Crystal record: In4ScAlAs6 (P3m1)

In4ScAlAs6 was built from In4GaAlN6 (P3m1; itself made from InN by substitution) by replacing Ga by Sc, then replacing N by As.

Structure relaxed by PBEsol in a DFT program. Also run on that structure: the hybrid HSE06. Relaxed separately: the machine-learned potential PET-MAD-S 1.6 and r2SCAN.

Computing times, on virtual CPUs of a shared Intel Xeon (Granite Rapids) server
Method | k-points | One run
PBEsol | 10×10×2 | 3.3 min on 2 CPUs
r2SCAN | 10×10×2 | 3.3 min on 2 CPUs
HSE06 | 6×6×1 | 5.9 min on 2 CPUs
PET-MAD-S 1.6 | n/a | under 1 s on 1 CPU
One run is the wall time to compute the 12-atom cell from scratch, at fixed geometry with those k-points, plus any analysis of its bands, orbitals and charges, which differs between methods.

The crystal is trigonal (P3m1). Its primitive cell in POSCAR format:
In4ScAlAs6
1.0
4.2443 0 0
-2.1221 3.6757 0
0 0 20.9181
As Al Sc In
6 1 1 4
Direct
0.6667 0.3333 0.2966
0.3333 0.6667 0.1247
0.6667 0.3333 0.6188
0.3333 0.6667 0.4671
0.6667 0.3333 0.9582
0.3333 0.6667 0.7888
0.6667 0.3333 0.5008
0.3333 0.6667 0.9988
0.6667 0.3333 0.1705
0.3333 0.6667 0.3403
0.6667 0.3333 0.8326
0.3333 0.6667 0.6627

Sc has 4 As at 2.59 to 2.63 Å; Al has 4 As at 2.47 to 2.55 Å; In has 4 As at 2.62 to 2.65 Å.

At 0 K, PET-MAD-S 1.6 finds no imaginary vibration in a supercell of 48 atoms.

Property | PBEsol | HSE06 | PET-MAD-S 1.6 | r2SCAN
Band gap (eV) | 0.42 | 1.18 | n/a | 0.86
Formation energy (eV/atom) | −0.315 | n/a | −0.516 | −0.526
Volume per atom (Å³) | 27.19 | n/a | 27.48 | 27.52
Bulk modulus (GPa) | n/a | n/a | 59 | n/a
Harmonic-mean electron mass (m_e) | 0.055 | n/a | n/a | 0.089
Harmonic-mean hole mass (m_e) | 0.13 | n/a | n/a | 0.20

In PBEsol the gap is direct; the valence edge is mainly As p; the conduction edge is mainly In s and As s.